Relaxed structures: Sn2S3Te

One point defect at a time was put into Sn2S3Te: S vacancy (site 1 of 3); S-on-Sn antisite (next to 6 S). The perfect cell has 24 atoms. Its lattice was held, and the atoms relaxed.

A neutral S-on-Sn antisite (next to 6 S) in Sn2S3Te (P3m1), 24-atom cell, relaxed in PBE+D3(BJ) (VASP):
24
Lattice="7.4838 0 0 -3.7419 6.4812 0 0 0 12.1453" pbc="T T T"
S -1.877 5.37 0.076
S 1.848 5.37 0.076
S 3.728 2.235 0.212
S -0.014 2.073 0.32
Sn -0.014 6.423 1.361
Sn -1.976 3.478 1.702
Sn 1.948 3.478 1.702
S -0.014 0.565 1.809
S 1.66 1.167 3.008
S 5.795 1.167 3.008
S -0.014 4.477 3.086
S 3.728 4.252 3.251
S 3.728 2.016 5.856
S -0.014 2.097 5.89
S -1.87 5.321 5.876
S 1.842 5.321 5.876
Sn 1.852 0.99 7.341
Sn 5.604 0.99 7.341
Sn -0.014 4.245 7.35
Sn 3.728 4.224 7.296
Te 1.857 3.155 9.307
Te 5.598 3.155 9.307
Te -0.014 6.422 9.315
Te 3.728 6.381 9.3
